Relaxed structures: PtAuAg2

In PtAuAg2, every Au atom was replaced by Zn or Cd. Each began in the structure of PtAuAg2, and the atoms and the lattice relaxed within its symmetry.

PtAuAg2 (P-6m2), relaxed in PBEsol (our DFT code):
{"group": "P-6m2", "cell": {"a": 2.819, "c": 9.405}, "sites": [["Ag", "2h", "1/3", "2/3", 0.2469], ["Au", "1f", "2/3", "1/3", 0.5], ["Pt", "1a", 0, 0, 0]]}

PtAuAg2 (P-6m2), relaxed in LDA (VASP):
{"group": "P-6m2", "cell": {"a": 2.797, "c": 9.315}, "sites": [["Ag", "2h", "1/3", "2/3", 0.2472], ["Au", "1f", "2/3", "1/3", 0.5], ["Pt", "1a", 0, 0, 0]]}

PtAuAg2 (P-6m2), relaxed in SOGGA (VASP):
{"group": "P-6m2", "cell": {"a": 2.805, "c": 9.356}, "sites": [["Ag", "2h", "1/3", "2/3", 0.247], ["Au", "1f", "2/3", "1/3", 0.5], ["Pt", "1a", 0, 0, 0]]}

PtZnAg2 (P-6m2), relaxed in PBEsol (our DFT code):
{"group": "P-6m2", "cell": {"a": 2.797, "c": 9.072}, "sites": [["Ag", "2h", "1/3", "2/3", 0.2594], ["Pt", "1a", 0, 0, 0], ["Zn", "1f", "2/3", "1/3", 0.5]]}

PtZnAg2 (P-6m2), relaxed in LDA (VASP):
{"group": "P-6m2", "cell": {"a": 2.775, "c": 8.97}, "sites": [["Ag", "2h", "1/3", "2/3", 0.2603], ["Pt", "1a", 0, 0, 0], ["Zn", "1f", "2/3", "1/3", 0.5]]}

PtZnAg2 (P-6m2), relaxed in SOGGA (VASP):
{"group": "P-6m2", "cell": {"a": 2.783, "c": 9.042}, "sites": [["Ag", "2h", "1/3", "2/3", 0.2589], ["Pt", "1a", 0, 0, 0], ["Zn", "1f", "2/3", "1/3", 0.5]]}

PtCdAg2 (P-6m2), relaxed in PBEsol (our DFT code):
{"group": "P-6m2", "cell": {"a": 2.853, "c": 9.466}, "sites": [["Ag", "2h", "1/3", "2/3", 0.2438], ["Cd", "1f", "2/3", "1/3", 0.5], ["Pt", "1a", 0, 0, 0]]}

PtCdAg2 (P-6m2), relaxed in LDA (VASP):
{"group": "P-6m2", "cell": {"a": 2.828, "c": 9.375}, "sites": [["Ag", "2h", "1/3", "2/3", 0.2443], ["Cd", "1f", "2/3", "1/3", 0.5], ["Pt", "1a", 0, 0, 0]]}

PtCdAg2 (P-6m2), relaxed in SOGGA (VASP):
{"group": "P-6m2", "cell": {"a": 2.84, "c": 9.426}, "sites": [["Ag", "2h", "1/3", "2/3", 0.2435], ["Cd", "1f", "2/3", "1/3", 0.5], ["Pt", "1a", 0, 0, 0]]}

PtZnAg2 (P-6m2), held on the lattice of PtAuAg2, relaxed in r2SCAN (our DFT code):
{"group": "P-6m2", "cell": {"a": 2.846, "c": 9.502}, "sites": [["Ag", "2h", "1/3", "2/3", 0.2567], ["Pt", "1a", 0, 0, 0], ["Zn", "1f", "2/3", "1/3", 0.5]]}

PtZnAg2 (P-6m2), held on the lattice of PtAuAg2, relaxed in PBEsol (our DFT code):
{"group": "P-6m2", "cell": {"a": 2.819, "c": 9.406}, "sites": [["Ag", "2h", "1/3", "2/3", 0.2569], ["Pt", "1a", 0, 0, 0], ["Zn", "1f", "2/3", "1/3", 0.5]]}

PtZnAg2 (P-6m2), held on the lattice of PtAuAg2, relaxed in LDA (VASP):
{"group": "P-6m2", "cell": {"a": 2.797, "c": 9.315}, "sites": [["Ag", "2h", "1/3", "2/3", 0.2579], ["Pt", "1a", 0, 0, 0], ["Zn", "1f", "2/3", "1/3", 0.5]]}

PtZnAg2 (P-6m2), held on the lattice of PtAuAg2, relaxed in SOGGA (VASP):
{"group": "P-6m2", "cell": {"a": 2.805, "c": 9.356}, "sites": [["Ag", "2h", "1/3", "2/3", 0.2565], ["Pt", "1a", 0, 0, 0], ["Zn", "1f", "2/3", "1/3", 0.5]]}
